Relaxed structures: Zr4CuP

Superlattices of Zr4CuP and Zr4CuAs were built with (001) interfaces. Each has n planes of P and then n of As, and n was varied. Each stands free: its atoms and lattice relaxed, so the two kinds of layer share one in-plane lattice. The two pure crystals are given unstrained, in the same structure.

Zr4CuP (P4/mcc), relaxed in r2SCAN (VASP):
{"group": "P4/mcc", "cell": {"a": 6.486, "c": 5.383}, "sites": [["Cu", "2a", 0, 0, 0.25], ["P", "2c", 0.5, 0.5, 0.25], ["Zr", "8m", 0.1603, 0.3467, 0]]}

Zr4CuP (P4/mcc), relaxed in PBEsol (GPAW):
{"group": "P4/mcc", "cell": {"a": 6.42, "c": 5.301}, "sites": [["Cu", "2a", 0, 0, 0.25], ["P", "2c", 0.5, 0.5, 0.25], ["Zr", "8m", 0.1611, 0.3473, 0]]}

Zr8Cu2AsP (P422), 1 + 1 superlattice, relaxed in PBEsol (GPAW):
{"group": "P422", "cell": {"a": 6.444, "c": 5.361}, "sites": [["As", "1c", 0.5, 0.5, 0], ["Cu", "1a", 0, 0, 0], ["Cu", "1b", 0, 0, 0.5], ["P", "1d", 0.5, 0.5, 0.5], ["Zr", "8p", 0.157, 0.3447, 0.7447]]}

Zr8Cu2AsP (P4/m), 2 + 2 superlattice, relaxed in PBEsol (GPAW):
{"group": "P4/m", "cell": {"a": 6.452, "c": 10.691}, "sites": [["As", "2h", 0.5, 0.5, 0.1271], ["Cu", "2g", 0, 0, 0.1277], ["Cu", "2g", 0, 0, 0.3774], ["P", "2h", 0.5, 0.5, 0.3778], ["Zr", "4j", 0.153, 0.6582, 0], ["Zr", "4k", 0.1608, 0.6525, 0.5], ["Zr", "8l", 0.157, 0.3448, 0.2534]]}

Zr4CuAs (P4/mcc), relaxed in PBEsol (GPAW):
{"group": "P4/mcc", "cell": {"a": 6.481, "c": 5.395}, "sites": [["As", "2c", 0.5, 0.5, 0.25], ["Cu", "2a", 0, 0, 0.25], ["Zr", "8m", 0.1529, 0.3422, 0]]}
